Relaxed structures: In2Sb2S3Te3

In In2Sb2S3Te3, one S atom in 12 (site 3 of 3) was replaced by P or Br. All runs used one cell of 40 atoms, in which the atoms and the lattice relaxed.

In2Sb2S3Te3 (R3m), relaxed in r2SCAN+rVV10:
{"group": "R3m", "cell": {"a": 4.052, "c": 57.491}, "sites": [["In", "3a", 0, 0, 0.2002], ["In", "3a", 0, 0, 0.6941], ["S", "3a", 0, 0, 0.5057], ["S", "3a", 0, 0, 0.8869], ["S", "3a", 0, 0, 0.9996], ["Sb", "3a", 0, 0, 0.3018], ["Sb", "3a", 0, 0, 0.808], ["Te", "3a", 0, 0, 0.1107], ["Te", "3a", 0, 0, 0.3885], ["Te", "3a", 0, 0, 0.6045]]}

P substituting for S (site 3 of 3) in In2Sb2S3Te3 (R3m), 1 in 12, relaxed in r2SCAN+D3(BJ):
{"group": "R3m", "cell": {"a": 8.083, "c": 57.526}, "sites": [["In", "3a", 0, 0, 0.3073], ["In", "3a", 0, 0, 0.7999], ["In", "9b", 0.0006, 0.5003, 0.3074], ["In", "9b", 0.1674, 0.3347, 0.1303], ["P", "3a", 0, 0, 0.1121], ["S", "3a", 0, 0, 0.0013], ["S", "3a", 0, 0, 0.4914], ["S", "9b", 0.0006, 0.5003, 0.0011], ["S", "9b", 0.0153, 0.5077, 0.4949], ["S", "9b", 0.1699, 0.3398, 0.4448], ["Sb", "3a", 0, 0, 0.1926], ["Sb", "3a", 0, 0, 0.7003], ["Sb", "9b", 0.0008, 0.5004, 0.6997], ["Sb", "9b", 0.1688, 0.3377, 0.5236], ["Te", "3a", 0, 0, 0.3967], ["Te", "3a", 0, 0, 0.6119], ["Te", "3a", 0, 0, 0.888], ["Te", "9b", 0.0006, 0.5003, 0.612], ["Te", "9b", 0.167, 0.3339, 0.2219], ["Te", "9b", 0.1677, 0.3353, 0.7304]]}

P substituting for S (site 3 of 3) in In2Sb2S3Te3 (R3m), 1 in 12, relaxed in rVV10:
{"group": "R3m", "cell": {"a": 8.252, "c": 57.599}, "sites": [["In", "3a", 0, 0, 0.3068], ["In", "3a", 0, 0, 0.7994], ["In", "9b", 0.0006, 0.5003, 0.307], ["In", "9b", 0.1671, 0.3342, 0.13], ["P", "3a", 0, 0, 0.1109], ["S", "3a", 0, 0, 0.0011], ["S", "3a", 0, 0, 0.4912], ["S", "9b", 0.0006, 0.5003, 0.0008], ["S", "9b", 0.0136, 0.5068, 0.4947], ["S", "9b", 0.1698, 0.3396, 0.4437], ["Sb", "3a", 0, 0, 0.1929], ["Sb", "3a", 0, 0, 0.7011], ["Sb", "9b", 0.0008, 0.5004, 0.7005], ["Sb", "9b", 0.1687, 0.3374, 0.5243], ["Te", "3a", 0, 0, 0.398], ["Te", "3a", 0, 0, 0.6105], ["Te", "3a", 0, 0, 0.8892], ["Te", "9b", 0.0011, 0.5006, 0.6106], ["Te", "9b", 0.1669, 0.3337, 0.223], ["Te", "9b", 0.1677, 0.3354, 0.7317]]}

P substituting for S (site 3 of 3) in In2Sb2S3Te3 (R3m), 1 in 12, relaxed in r2SCAN+rVV10:
{"group": "R3m", "cell": {"a": 8.091, "c": 57.537}, "sites": [["In", "3a", 0, 0, 0.3073], ["In", "3a", 0, 0, 0.7999], ["In", "9b", 0.0006, 0.5003, 0.3073], ["In", "9b", 0.1674, 0.3348, 0.1303], ["P", "3a", 0, 0, 0.1121], ["S", "3a", 0, 0, 0.0012], ["S", "3a", 0, 0, 0.4914], ["S", "9b", 0.0005, 0.5002, 0.001], ["S", "9b", 0.0149, 0.5075, 0.4948], ["S", "9b", 0.1698, 0.3396, 0.4448], ["Sb", "3a", 0, 0, 0.1926], ["Sb", "3a", 0, 0, 0.7003], ["Sb", "9b", 0.0008, 0.5004, 0.6997], ["Sb", "9b", 0.1689, 0.3377, 0.5237], ["Te", "3a", 0, 0, 0.3968], ["Te", "3a", 0, 0, 0.6119], ["Te", "3a", 0, 0, 0.8881], ["Te", "9b", 0.0005, 0.5003, 0.612], ["Te", "9b", 0.1669, 0.3339, 0.222], ["Te", "9b", 0.1677, 0.3353, 0.7305]]}

Br substituting for S (site 3 of 3) in In2Sb2S3Te3 (R3m), 1 in 12, relaxed in r2SCAN+D3(BJ):
{"group": "R3m", "cell": {"a": 8.147, "c": 57.817}, "sites": [["Br", "3a", 0, 0, 0.8901], ["In", "3a", 0, 0, 0.2006], ["In", "3a", 0, 0, 0.6945], ["In", "9b", 0.0018, 0.5009, 0.6947], ["In", "9b", 0.0184, 0.5092, 0.1969], ["S", "3a", 0, 0, 0.0007], ["S", "3a", 0, 0, 0.5031], ["S", "9b", 0.0173, 0.5087, 0.5061], ["S", "9b", 0.1681, 0.3362, 0.3338], ["S", "9b", 0.1695, 0.339, 0.219], ["Sb", "3a", 0, 0, 0.3037], ["Sb", "3a", 0, 0, 0.8093], ["Sb", "9b", 0.0015, 0.5008, 0.3032], ["Sb", "9b", 0.002, 0.501, 0.8055], ["Te", "3a", 0, 0, 0.1085], ["Te", "3a", 0, 0, 0.3884], ["Te", "3a", 0, 0, 0.606], ["Te", "9b", 0.0011, 0.5006, 0.3891], ["Te", "9b", 0.1671, 0.3341, 0.4435], ["Te", "9b", 0.1685, 0.337, 0.9399]]}

Br substituting for S (site 3 of 3) in In2Sb2S3Te3 (R3m), 1 in 12, relaxed in rVV10:
{"group": "R3m", "cell": {"a": 8.346, "c": 57.235}, "sites": [["Br", "3a", 0, 0, 0.1084], ["In", "3a", 0, 0, 0.3051], ["In", "3a", 0, 0, 0.7984], ["In", "9b", 0.1676, 0.3351, 0.6383], ["In", "9b", 0.1762, 0.3524, 0.1354], ["S", "3a", 0, 0, 0.4965], ["S", "3a", 0, 0, 0.9996], ["S", "9b", 0.0017, 0.5009, 0.9998], ["S", "9b", 0.0057, 0.5028, 0.1124], ["S", "9b", 0.1738, 0.3476, 0.827], ["Sb", "3a", 0, 0, 0.1918], ["Sb", "3a", 0, 0, 0.6972], ["Sb", "9b", 0.1674, 0.3348, 0.0316], ["Sb", "9b", 0.1679, 0.3358, 0.5278], ["Te", "3a", 0, 0, 0.3961], ["Te", "3a", 0, 0, 0.6104], ["Te", "3a", 0, 0, 0.8922], ["Te", "9b", 0.0004, 0.5002, 0.8909], ["Te", "9b", 0.0047, 0.5023, 0.3954], ["Te", "9b", 0.167, 0.3341, 0.943]]}

Br substituting for S (site 3 of 3) in In2Sb2S3Te3 (R3m), 1 in 12, relaxed in r2SCAN+rVV10:
{"group": "R3m", "cell": {"a": 8.153, "c": 57.809}, "sites": [["Br", "3a", 0, 0, 0.1099], ["In", "3a", 0, 0, 0.3055], ["In", "3a", 0, 0, 0.7994], ["In", "9b", 0.1676, 0.3353, 0.6386], ["In", "9b", 0.1759, 0.3517, 0.1364], ["S", "3a", 0, 0, 0.4968], ["S", "3a", 0, 0, 0.9993], ["S", "9b", 0.0031, 0.5016, 0.9995], ["S", "9b", 0.0057, 0.5029, 0.1142], ["S", "9b", 0.1753, 0.3506, 0.8272], ["Sb", "3a", 0, 0, 0.1908], ["Sb", "3a", 0, 0, 0.6964], ["Sb", "9b", 0.1675, 0.335, 0.0302], ["Sb", "9b", 0.1676, 0.3352, 0.5279], ["Te", "3a", 0, 0, 0.394], ["Te", "3a", 0, 0, 0.6115], ["Te", "3a", 0, 0, 0.8915], ["Te", "9b", 0.0009, 0.5004, 0.8899], ["Te", "9b", 0.0037, 0.5018, 0.3935], ["Te", "9b", 0.1673, 0.3346, 0.9442]]}
